Relaxed structures: BVS4

Films of BVS4 with (100) faces were cut to different thicknesses. Each has the bulk's composition, and bare surfaces. Indices refer to the conventional cell of the ordered crystal (I-4). The in-plane lattice was held at the bulk's, and all atoms relaxed.

The (100) surface of BVS4 (I-4), 5.1 Å film, relaxed in PBEsol (Quantum ESPRESSO):
12
Lattice="9.0885 0 0 0 5.0573 0 0 0 17.7779" pbc="T T F"
S 3.732 0.152 7.713
S 8.276 0.153 7.706
S 1.571 2.375 7.711
S 6.113 2.375 7.707
B 2.651 1.264 8.892
B 7.195 1.264 8.886
V 2.65 3.793 8.892
V 7.194 3.793 8.886
S 1.568 0.153 10.071
S 6.116 0.153 10.067
S 3.732 2.376 10.072
S 8.276 2.376 10.065

The (100) surface of BVS4 (I-4), 12.6 Å film, relaxed in PBEsol (Quantum ESPRESSO):
30
Lattice="9.0885 0 0 0 5.0573 0 0 0 25.3615" pbc="T T F"
S 3.179 4.841 6.566
S 4.842 1.004 6.772
B 2.329 0.019 8.138
S 0.918 3.99 8.477
V 5.086 1.482 8.908
S 7.496 1.397 9.008
S 5.369 3.676 9.068
S 2.926 1.249 9.315
V 8.747 4.995 10.031
B 6.495 2.694 10.224
S 5.469 1.417 11.319
S 7.669 3.658 11.324
S 0.685 1.082 11.512
S 2.867 3.891 11.611
B 1.777 0 12.681
V 4.126 2.529 12.681
S 2.867 1.166 13.751
S 0.685 3.976 13.849
S 7.669 1.4 14.037
S 5.469 3.64 14.043
B 6.495 2.363 15.138
V 8.747 0.062 15.33
S 2.926 3.809 16.046
S 5.369 1.381 16.293
S 7.496 3.661 16.354
V 5.086 3.576 16.453
S 0.918 1.067 16.884
B 2.329 5.039 17.224
S 4.842 4.054 18.59
S 3.179 0.216 18.795
